Computed properties of BaLaRu2Ge2 (P4mm)

The starting structure is a calculated one from the Open Quantum Materials Database.

The DFT code relaxed the cell in r2SCAN, with the DFT code's soft PAW datasets, plane waves to 500 eV, Gaussian smearing of 0.1 eV. A copy was also relaxed with the hybrid HSE06.

Computing times, on virtual CPUs of a shared AMD EPYC server
Method | k-points | One run
r2SCAN | 9×9×5 | 71 s on 1 CPU
r2SCAN+SOC | 9×9×5 | 1.8 min on 8 CPUs
HSE12s | 7×7×4 | 64 s on 4 CPUs
HSE06 | 7×7×4 | 63 s on 4 CPUs
PBEsol+DMFT (w2dynamics) | 8×8×4 | not given
One run is the wall time to compute the 6-atom cell from scratch, at fixed geometry with those k-points, plus any analysis of its bands, orbitals and charges, which differs between methods. DMFT's k-points and times are for primitive cells, which can have fewer atoms, and one run covers its bands and all the iterations of its loop.

The plasma energy is the unscreened one, from the bands' slopes on the Fermi surface, which was sampled on a fine grid of its own, and not on the k-mesh. It is not the plasmon's energy, which is shifted by transitions between bands. Among metals that have been measured, Drude fits to optical data mostly come within 10% of such values for simple and noble metals. They are up to about 40% lower for transition metals and their compounds, and lower still for strongly correlated ones. The mean over directions is a root mean square. The resistivity is only the part that phonons cause in a perfect, ordered crystal, by the Boltzmann equation with harmonic phonons and no thermal expansion. In tests, half of 74 compounds measured 1.1 to 2 times r2SCAN's value, or 1.2 to 2.1 times PBEsol's, in part from their defects. A quarter measured more, carbides often several times as much, and a few about a third less than was computed. The mean over directions is the inverse of the mean conductivity, and is near a polycrystal's value. HSE06 tends to make a metal's bands too wide and its moments too large, so a GGA is often nearer to measurement.

{"space_group": "P4mm (No. 99)", "abc_angstrom": [4.35, 4.35, 7.886], "angles": [90, 90, 90], "sites": [["Ge", "1a", 0, 0, 0.5004], ["Ge", "1b", 0.5, 0.5, 0.8111], ["Ru", "2c", 0, 0.5, 0.6554], ["Ba", "1a", 0, 0, 0.9928], ["La", "1b", 0.5, 0.5, 0.3935]]}

Property | r2SCAN | HSE06
Formation energy (eV/atom) | −0.616 | −0.669
Volume per atom (Å³) | 24.87 | 25.09
Resistivity from phonons at 300 K (mean over directions), in μΩ cm | 83.3 | n/a
Drude plasma energy (mean over directions), in eV | 2.34 | n/a

It has no band gap in r2SCAN. It has none in HSE12s or HSE06 either. The machine-learned potential PET-OMAD-S disagrees on the volume per atom, giving 23.10 Å³. Dynamical mean-field theory (PBEsol+DMFT in w2dynamics; U = 4.7 eV and J = 0.62 eV on Ru d; no 4f states) describes the paramagnet at 600 K. Such results depend on U and J. The paramagnet is a Fermi liquid. It has a mass enhancement of 1.0 and no large unscreened d moment.

At 0 K, r2SCAN finds no imaginary vibration in a supercell of 108 atoms.